Relaxed structures: SiGe5N8

A uniaxial stress strained SiGe5N8 along [001]. Positive strain is tensile. Indices refer to the conventional cell of the ordered crystal (Pm). On the hexagonal axes of the simpler crystal in which Ge and Si aren't told apart, [001] is of the type <11-20>. The atoms and the rest of the lattice relaxed, so that the only stress is the imposed one.

SiGe5N8 (Pm), -0.75% uniaxial strain along [001], relaxed in PBEsol:
{"group": "Pm", "cell": {"a": 7.928, "b": 3.057, "c": 7.979, "beta": 119.6}, "sites": [["Ge", "1a", 0.7614, 0, 0.1699], ["Ge", "1a", 0.8284, 0, 0.5888], ["Ge", "1b", 0.1735, 0.5, 0.4051], ["Ge", "1b", 0.2378, 0.5, 0.836], ["Ge", "1b", 0.5948, 0.5, 0.7643], ["N", "1a", 0.0269, 0, 0.3279], ["N", "1a", 0.3022, 0, 0.9848], ["N", "1a", 0.6565, 0, 0.3291], ["N", "1a", 0.6724, 0, 0.698], ["N", "1b", 0.3331, 0.5, 0.6679], ["N", "1b", 0.3392, 0.5, 0.3008], ["N", "1b", 0.6924, 0.5, 0.0262], ["N", "1b", 0.9742, 0.5, 0.6652], ["Si", "1a", 0.4071, 0, 0.2362]]}

SiGe5N8 (Pm), +0.75% uniaxial strain along [001], relaxed in PBEsol:
{"group": "Pm", "cell": {"a": 7.967, "b": 3.052, "c": 7.987, "beta": 119.41}, "sites": [["Ge", "1a", 0.2352, 0, 0.8291], ["Ge", "1a", 0.5889, 0, 0.7605], ["Ge", "1b", 0.4045, 0.5, 0.239], ["Ge", "1b", 0.7729, 0.5, 0.1727], ["Ge", "1b", 0.8286, 0.5, 0.5917], ["N", "1a", 0.3208, 0, 0.3053], ["N", "1a", 0.326, 0, 0.6578], ["N", "1a", 0.7034, 0, 0.0259], ["N", "1a", 0.9724, 0, 0.6717], ["N", "1b", 0.0399, 0.5, 0.341], ["N", "1b", 0.3062, 0.5, 0.9751], ["N", "1b", 0.6616, 0.5, 0.6882], ["N", "1b", 0.6667, 0.5, 0.3318], ["Si", "1a", 0.1728, 0, 0.4102]]}

SiGe5N8 (Pm), +1.5% uniaxial strain along [001], relaxed in PBEsol:
{"group": "Pm", "cell": {"a": 7.962, "b": 3.049, "c": 7.979, "beta": 118.85}, "sites": [["Ge", "1a", 0.2329, 0, 0.8294], ["Ge", "1a", 0.5877, 0, 0.7602], ["Ge", "1b", 0.4058, 0.5, 0.2394], ["Ge", "1b", 0.7751, 0.5, 0.1723], ["Ge", "1b", 0.8277, 0.5, 0.5903], ["N", "1a", 0.3225, 0, 0.3067], ["N", "1a", 0.3253, 0, 0.6584], ["N", "1a", 0.7056, 0, 0.0254], ["N", "1a", 0.9714, 0, 0.6714], ["N", "1b", 0.0407, 0.5, 0.3418], ["N", "1b", 0.3047, 0.5, 0.9755], ["N", "1b", 0.6595, 0.5, 0.6864], ["N", "1b", 0.6674, 0.5, 0.3312], ["Si", "1a", 0.1737, 0, 0.4116]]}

SiGe5N8 (Pm), +1.5% uniaxial strain along [001], other dimensions held, relaxed in PBEsol:
{"group": "Pm", "cell": {"a": 8.003, "b": 3.054, "c": 8.025, "beta": 119.22}, "sites": [["Ge", "1a", 0.2334, 0, 0.828], ["Ge", "1a", 0.5887, 0, 0.7615], ["Ge", "1b", 0.4048, 0.5, 0.238], ["Ge", "1b", 0.7743, 0.5, 0.1736], ["Ge", "1b", 0.8273, 0.5, 0.591], ["N", "1a", 0.322, 0, 0.3058], ["N", "1a", 0.3259, 0, 0.658], ["N", "1a", 0.7041, 0, 0.0265], ["N", "1a", 0.9714, 0, 0.6705], ["N", "1b", 0.0409, 0.5, 0.3413], ["N", "1b", 0.3047, 0.5, 0.9744], ["N", "1b", 0.6616, 0.5, 0.6889], ["N", "1b", 0.6667, 0.5, 0.3316], ["Si", "1a", 0.1741, 0, 0.4108]]}
